Monoclinic Ti3NbB4 from first principles

The starting structure is that of TiB (Pnma), with 1/4 of the Ti replaced by Nb in one ordered arrangement.

Method
The geometry is from PBE (VASP, 520 eV cutoff) under symmetry constraints. Values from the machine-learned potential MACE-MPA-0 follow a separate relaxation.

Computing times, on virtual CPUs of a shared server
Method | k-points | One run
PBE (VASP) | 8×11×6 | 4.4 min on 2 CPUs
r2SCAN (VASP) | 8×11×6 | 10 min on 2 CPUs
MACE-MPA-0 | n/a | under 1 s on 1 CPU
One run is the wall time to compute the 8-atom cell from scratch, at fixed geometry with those k-points, plus any analysis of its bands, orbitals and charges, which differs between methods.

The density of states is a broadened average over interpolated bands, and can be 20% or more from the value at the Fermi level itself. The k-mesh alone can make changes of about 3% in the density of states, so its trend here is hardly resolved.

Structure
The crystal is monoclinic, Pm (No. 6), with a = 4.614 Å, b = 3.071 Å, c = 6.138 Å, β = 90.1°. Its sites are B 1b (0.906, 1/2, 0.467), 1a (0.102, 0, 0.528), 1a (0.399, 0, 0.032), 1b (0.597, 1/2, 0.974); Ti 1b (0.377, 1/2, 0.322), 1a (0.875, 0, 0.177), 1b (0.122, 1/2, 0.824); Nb 1a (0.622, 0, 0.677).

Stability
At 0 K, MACE-MPA-0 finds no imaginary vibration in a supercell of 32 atoms.

Properties
Property | Method and value
Formation energy (eV/atom) | PBE gives −0.833, MACE-MPA-0 gives −0.841
Volume per atom (Å³) | PBE gives 10.87, MACE-MPA-0 gives 10.81
Bulk modulus (GPa) | MACE-MPA-0 gives 228
Density of states at E_F (states/eV per atom) | PBE gives 0.47

It has no band gap in PBE, and the states at the Fermi level are mainly Ti d.